Relaxed structures: VCrSe2

Biaxial strain was applied to VCrSe2 in the (001) plane. Positive strain is tensile. Indices refer to the conventional cell of the ordered crystal (C2/m). On the hexagonal axes of the simpler crystal in which V and Cr aren't told apart, (001) is of the type {0001}. The atoms and the rest of the lattice relaxed, so that the only stress is the imposed one.

VCrSe2 (C2/m), -1% biaxial strain in the (001) plane, spin-polarized, relaxed in PBE (VASP):
{"group": "C2/m", "cell": {"a": 6.175, "b": 3.827, "c": 6.068, "beta": 91.65}, "sites": [["Cr", "2a", 0, 0, 0], ["Se", "4i", 0.1611, 0.5, 0.7465], ["V", "2c", 0, 0, 0.5]]}

VCrSe2 (C2/m), +1% biaxial strain in the (001) plane, spin-polarized, relaxed in PBE (VASP):
{"group": "C2/m", "cell": {"a": 6.3, "b": 3.904, "c": 5.944, "beta": 91.85}, "sites": [["Cr", "2a", 0, 0, 0], ["Se", "4i", 0.1622, 0.5, 0.7467], ["V", "2c", 0, 0, 0.5]]}

VCrSe2 (C2/m), +2% biaxial strain in the (001) plane, spin-polarized, relaxed in PBE (VASP):
{"group": "C2/m", "cell": {"a": 6.362, "b": 3.943, "c": 5.882, "beta": 91.97}, "sites": [["Cr", "2a", 0, 0, 0], ["Se", "4i", 0.1629, 0.5, 0.7468], ["V", "2c", 0, 0, 0.5]]}

VCrSe2 (C2/m), +2% biaxial strain in the (001) plane, other dimensions held, spin-polarized, relaxed in PBE (VASP):
{"group": "C2/m", "cell": {"a": 6.362, "b": 3.943, "c": 6.005, "beta": 91.8}, "sites": [["Cr", "2a", 0, 0, 0], ["Se", "4i", 0.1633, 0.5, 0.7459], ["V", "2c", 0, 0, 0.5]]}
